Ta3Ir3RuAl (I4/mmm)

This crystal was modelled from Ta3Ru4Al (P4/mmm) by replacing 75% of the Ru by Ir in an ordered pattern.

How was it computed?
VASP relaxed the cell in r2SCAN, with PBE PAW potentials (Al, Ru_pv, Ta_pv, Ir), a 450 eV cutoff, Gaussian smearing of 0.1 eV. A copy was also relaxed with PBEsol (Quantum ESPRESSO) and the machine-learned potential PET-OMat-S.

Computing times, on virtual CPUs of a shared Intel Xeon server
Method | k-points | One run
r2SCAN (VASP) | 7×7×7 | not given
PBEsol (Quantum ESPRESSO) | 7×7×7 | 7.8 min on 16 CPUs
TM (VASP) | 7×7×7 | not given
PET-OMat-S | n/a | under 1 s on 1 CPU
One run is the wall time to compute the 16-atom cell from scratch, at fixed geometry with those k-points, plus any analysis of its bands, orbitals and charges, which differs between methods.

The density of states is a broadened average over interpolated bands, and can be 20% or more from the value at the Fermi level itself.

What does the calculation predict?
Property | Method and value
Formation energy (eV/atom) | r2SCAN gives −0.695, PBEsol gives −0.613, PET-OMat-S gives −0.635
Volume per atom (Å³) | r2SCAN gives 15.28, PBEsol gives 15.02, PET-OMat-S gives 15.53
Bulk modulus (GPa) | PET-OMat-S gives 246
Density of states within 0.4 eV of E_F (states/eV per atom) | r2SCAN gives 0.65, PBEsol gives 0.70

It has no band gap in r2SCAN, and the states at the Fermi level are mainly Ta d and Ir d.

What is known of its stability?
At 0 K, PET-OMat-S finds it unstable, with imaginary vibration in a supercell of 64 atoms (down to 40i cm⁻¹).

Where are the atoms?
The crystal is tetragonal (I4/mmm). Its primitive cell in POSCAR format:
Ta3Ir3RuAl
1.0
-2.9267 2.9267 0
-2.9267 -2.9267 0
2.9267 0 14.2733
Al Ir Ru Ta
2 6 2 6
Direct
0.25 0.25 0.5
0.75 0.75 0.5
0.0663 0.5663 0.1325
0.5661 0.0661 0.1322
0.4339 0.9339 0.8678
0.9337 0.4337 0.8675
0.6966 0.1966 0.3931
0.3034 0.8034 0.6069
0.1941 0.6941 0.3882
0.8059 0.3059 0.6118
0 0 0
0.5 0.5 0
0.133 0.133 0.2661
0.633 0.633 0.2661
0.367 0.367 0.7339
0.867 0.867 0.7339